Relaxed structures: Pb3Sn2SSe4

Films of Pb3Sn2SSe4 with (11-20) faces were cut to different thicknesses. Each has the bulk's composition, and bare surfaces. The in-plane lattice was held at the bulk's, and all atoms relaxed.

The (11-20) surface of Pb3Sn2SSe4 (R3m), 4.2 Å film, relaxed in r2SCAN (VASP):
20
Lattice="17.8261 0.0193 0 -1.0407 7.3586 0 0 0 15.1201" pbc="T T F"
Pb 14.183 0.775 6.437
Sn 6.735 2.306 6.503
Sn 17.159 3.979 6.513
Pb 9.902 5.116 6.505
Pb 2.509 6.68 6.484
Se 1.556 1.413 6.787
Se 7.879 7.2 6.815
Se 12.196 2.836 6.854
Se 4.831 4.368 6.886
S 15.37 5.904 7.094
S 15.89 2.224 8.026
Se 5.351 0.689 8.234
Se 8.4 3.521 8.305
Se 1.036 5.093 8.333
Se 11.675 6.516 8.266
Sn 17.679 0.3 8.607
Pb 10.422 1.436 8.615
Pb 3.029 3.001 8.636
Sn 6.214 5.986 8.617
Pb 13.663 4.454 8.683

The (11-20) surface of Pb3Sn2SSe4 (R3m), 4.2 Å film, relaxed in PBEsol (VASP):
20
Lattice="17.4815 0.0001 0 -1.0285 7.2717 0 0 0 15.1201" pbc="T T F"
Pb 13.983 0.679 6.496
Sn 16.906 3.777 6.54
Pb 9.752 5.008 6.547
Pb 2.517 6.593 6.548
Sn 6.655 2.177 6.569
Se 1.45 1.494 6.743
Se 7.652 7.187 6.746
Se 11.9 2.834 6.791
Se 4.666 4.384 6.76
S 15.01 5.861 7.006
S 15.524 2.225 8.114
Se 11.386 6.47 8.329
Se 5.181 0.749 8.36
Se 8.166 3.551 8.374
Se 0.936 5.13 8.377
Sn 17.42 0.141 8.58
Pb 10.266 1.372 8.573
Pb 3.031 2.957 8.572
Pb 13.468 4.315 8.624
Sn 6.14 5.813 8.552

The (11-20) surface of Pb3Sn2SSe4 (R3m), 6.4 Å film, relaxed in r2SCAN (VASP):
30
Lattice="17.8261 0.0193 0 -1.0407 7.3586 0 0 0 17.2401" pbc="T T F"
Se 12.279 2.795 6.487
Pb 2.454 6.776 6.545
Pb 14.164 0.959 6.608
Se 1.626 1.277 6.57
Sn 6.567 2.39 6.596
Sn 17.004 3.921 6.63
Se 4.918 4.303 6.59
Pb 9.831 5.284 6.573
Se 7.987 7.169 6.59
S 15.459 5.758 6.723
Se 5.263 0.707 8.62
Pb 10.502 1.48 8.62
S 15.821 2.292 8.62
Pb 3.073 2.92 8.62
Se 8.326 3.625 8.62
Pb 13.659 4.412 8.62
Se 0.967 5.13 8.62
Sn 6.366 5.9 8.62
Se 11.615 6.629 8.62
Sn -1.035 7.356 8.62
S 15.459 5.758 10.517
Pb 14.164 0.959 10.632
Sn 6.567 2.39 10.644
Sn 17.004 3.921 10.61
Se 1.626 1.277 10.67
Se 4.918 4.303 10.651
Pb 9.831 5.284 10.667
Pb 2.454 6.776 10.695
Se 7.987 7.169 10.65
Se 12.279 2.795 10.753

The (11-20) surface of Pb3Sn2SSe4 (R3m), 6.4 Å film, relaxed in PBEsol (VASP):
30
Lattice="17.4815 0.0001 0 -1.0285 7.2717 0 0 0 17.2401" pbc="T T F"
Se 12.006 2.763 6.501
Pb 2.411 6.682 6.548
Pb 13.914 0.929 6.622
Se 1.557 1.278 6.584
Sn 6.469 2.316 6.628
Se 4.809 4.254 6.608
Pb 9.666 5.211 6.594
Se 7.79 7.091 6.605
Sn 16.698 3.832 6.652
S 15.137 5.682 6.736
Sn 17.469 0 8.62
Se 5.151 0.674 8.62
Pb 10.293 1.46 8.62
S 15.521 2.232 8.62
Pb 3.012 2.886 8.62
Se 8.176 3.589 8.62
Pb 13.391 4.343 8.62
Se 0.961 5.085 8.62
Sn 6.216 5.815 8.62
Se 11.397 6.553 8.62
S 15.137 5.682 10.504
Pb 13.914 0.929 10.618
Sn 6.469 2.316 10.612
Sn 16.698 3.832 10.588
Se 4.809 4.254 10.632
Pb 9.666 5.211 10.646
Se 7.79 7.091 10.635
Se 1.557 1.278 10.656
Se 12.006 2.763 10.739
Pb 2.411 6.682 10.692

The (11-20) surface of Pb3Sn2SSe4 (R3m), 8.5 Å film, relaxed in r2SCAN (VASP):
40
Lattice="17.8261 0.0193 0 -1.0407 7.3586 0 0 0 19.3602" pbc="T T F"
Pb 14.153 0.794 6.314
Pb 2.485 6.733 6.303
Sn 6.695 2.35 6.417
Sn 17.111 3.962 6.406
Pb 9.896 5.18 6.372
Se 1.523 1.4 6.612
Se 12.216 2.868 6.631
Se 4.828 4.372 6.622
Se 7.89 7.234 6.577
S 15.368 5.863 6.843
S 15.855 2.185 7.943
Se 5.306 0.68 8.139
Se 8.421 3.593 8.216
Se 1.065 5.141 8.196
Se 11.669 6.52 8.215
Sn 17.712 0.185 8.414
Pb 10.455 1.439 8.443
Sn 6.26 5.946 8.374
Pb 3.064 2.979 8.471
Pb 13.707 4.375 8.534
Pb 14.227 0.695 10.826
Sn 17.191 3.865 10.946
Pb 9.935 5.118 10.917
Pb 2.543 6.659 10.889
Sn 6.78 2.266 10.986
Se 12.19 2.841 11.146
Se 7.901 7.272 11.144
Se 1.585 1.462 11.164
Se 4.786 4.359 11.221
S 15.335 5.865 11.417
S 15.888 2.183 12.517
Se 5.348 0.692 12.738
Se 1.003 5.079 12.748
Se 11.696 6.547 12.729
Se 8.41 3.555 12.783
Sn 6.175 6.03 12.943
Sn 17.632 0.283 12.954
Pb 10.417 1.501 12.988
Pb 13.633 4.473 13.047
Pb 3.006 3.054 13.057

The (11-20) surface of Pb3Sn2SSe4 (R3m), 8.5 Å film, relaxed in PBEsol (VASP):
40
Lattice="17.4815 0.0001 0 -1.0285 7.2717 0 0 0 19.3602" pbc="T T F"
Pb 13.946 0.764 6.485
Pb 9.7 5.084 6.499
Pb 2.479 6.638 6.476
Se 1.442 1.406 6.603
Sn 6.603 2.256 6.586
Se 11.958 2.864 6.583
Sn 16.801 3.79 6.58
Se 4.71 4.347 6.579
Se 7.687 7.191 6.57
S 15.038 5.793 6.836
S 15.52 2.163 8.228
Se 11.389 6.463 8.34
Se 5.18 0.701 8.378
Pb 10.289 1.426 8.433
Se 8.213 3.582 8.409
Se 0.998 5.111 8.367
Sn 6.154 5.828 8.404
Sn 17.423 0.075 8.472
Pb 3.032 2.928 8.45
Pb 13.45 4.307 8.541
Pb 13.964 0.672 10.819
Sn 16.909 3.711 10.888
Pb 9.775 5.062 10.927
Pb 2.518 6.564 10.91
Se 1.513 1.476 10.993
Sn 6.668 2.192 10.957
Se 11.903 2.827 11.02
Se 4.666 4.337 10.982
Se 7.698 7.218 10.951
S 15.005 5.798 11.132
S 15.552 2.157 12.524
Sn 17.315 0.154 12.78
Se 5.225 0.711 12.781
Se 8.201 3.555 12.79
Se 0.928 5.042 12.757
Sn 6.088 5.892 12.774
Se 11.444 6.5 12.777
Pb 10.214 1.448 12.862
Pb 2.993 3.002 12.885
Pb 13.432 4.4 12.875
